Magnetic moments of Ni2SnP (Pnma)

The starting structure is Materials Project mp-504909.

Method
VASP relaxed the atoms and the lattice in PBE, with PBE PAW potentials (P, Ni_pv, Sn_d), a 520 eV cutoff, Gaussian smearing of 0.1 eV and 2×7×5 k-points along the computed cell's own vectors. The spins are collinear and spin–orbit coupling is left out, so no moment has an orbital part. An atom's moment is the part within a sphere round it, so the atoms' moments needn't add up to the cell's.

Computing times, on virtual CPUs of a shared server
Method | k-points | Work | Runs | Total CPU time
PBE (VASP) | 2×7×5 | 1 cell of 16 atoms, relaxed | 6 | 1.8 h
A total includes any relaxation, mostly from another method's geometry, and further runs for band edges, spin states, other properties or references, whose cells and meshes can differ.

The PBE formation energy is against the pure elements, each relaxed by the same method, and has no fitted corrections. In a test on known compounds, such values lay typically 0.05 eV per atom from measured enthalpies, and over 0.18 in one case of ten. It doesn't show whether the crystal is stable against other compounds.

Structure
The crystal is orthorhombic, Pnma (No. 62), with a = 13.041 Å, b = 3.574 Å, c = 5.087 Å. These and the sites are of the conventional cell, and the computed one has 16 atoms.

Element | Site | Position | Spin moment in PBE (μB)
P | 4c | 0.0429, 3/4, 0.2896 | 0.00
Ni | 4c | 0.1134, 1/4, 0.5022 | 0.00
Ni | 4c | 0.0769, 1/4, 0.0155 | 0.00
Sn | 4c | 0.2948, 1/4, 0.2968 | 0.00

Results
Property | Method and value
Net spin moment of the 16-atom cell | PBE gives 0.00 μB
Formation energy | PBE gives −0.405 eV/atom
Volume | PBE gives 14.82 Å³ per atom

In PBE the state given has no atom with a moment of 0.1 μB or more, and no gap or one of under 0.1 eV. Its spins started with sizes of 1.5 μB on Ni. The crystal was first relaxed from a start with parallel spins, and two other patterns of signs were then tried at that geometry. Both ended with much the same moments as the first. An order that wasn't tried may lie lower. The relaxation kept the symmetry of the atoms and their starting spins. Any distortions of under 0.02 Å were then averaged out.